BeZn2CdTe4 (Pm)

BeZn2CdTe4 was modelled from HgZn3Te4 (Pmm2; itself made from ZnTe by substitution) by replacing 33.3% of the Zn by Cd in an ordered pattern, then replacing Hg by Be.

HSE06: hybrid DFT, gave the structure
r2SCAN: meta-GGA DFT, relaxed for itself
PET-MAD-S 1.6: machine-learned potential, relaxed for itself
PBEsol: plane-wave DFT, relaxed for itself

Computing times, on virtual CPUs of a shared Intel Xeon server
Method | k-points | One run
HSE06 | 4×2×3 | 4.9 min on 1 CPU
PBEsol | 6×3×4 | 2.8 min on 1 CPU
r2SCAN | 6×3×4 | 2 min on 2 CPUs
PET-MAD-S 1.6 | n/a | under 1 s on 1 CPU
One run is the wall time to compute the 8-atom cell from scratch, at fixed geometry with those k-points, plus any analysis of its bands, orbitals and charges, which differs between methods. Semilocal runs correct the energies, forces and stresses of HSE06 for a coarse k-mesh, and a single run's time leaves them out.

Spin-orbit coupling is left out of the properties listed below, though the crystal holds Te. The HSE06 k-mesh is coarse, which can put its gap about 0.05 eV off.

Monoclinic, Pm (No. 6), with a = 6.168 Å, b = 4.300 Å, c = 8.639 Å, β = 90.0°
Cd 1a (0.502, 0, 0.762)
Zn 1b (0.999, 1/2, 0.492), 1a (0.500, 0, 0.239)
Te 1b (0.211, 1/2, 0.764), 1a (0.748, 0, 0.489), 1b (0.245, 1/2, 0.235), 1a (0.791, 0, 0.012)
Be 1b (0.004, 1/2, 0.007)

Be has 4 Te at 2.45 to 2.52 Å; Zn has 4 Te at 2.64 to 2.70 Å; Cd has 4 Te at 2.80 Å.

At 0 K, HSE06 finds no imaginary vibration at the zone centre.

Band gap (eV): HSE06 gives 2.29, r2SCAN gives 1.92, PBEsol gives 1.41
Formation energy (eV/atom): HSE06 gives −0.555, r2SCAN gives −0.513, PET-MAD-S 1.6 gives −0.544, PBEsol gives −0.359
Volume per atom (Å³): HSE06 gives 28.64, r2SCAN gives 28.51, PET-MAD-S 1.6 gives 28.43, PBEsol gives 27.74
Bulk modulus (GPa): PET-MAD-S 1.6 gives 47, PBEsol gives 50
Harmonic-mean electron mass (m_e): r2SCAN gives 0.140, PBEsol gives 0.114
Harmonic-mean hole mass (m_e): r2SCAN gives 0.28, PBEsol gives 0.24
Shear modulus (GPa): PET-MAD-S 1.6 gives 23, PBEsol gives 23

In HSE06 the gap is direct.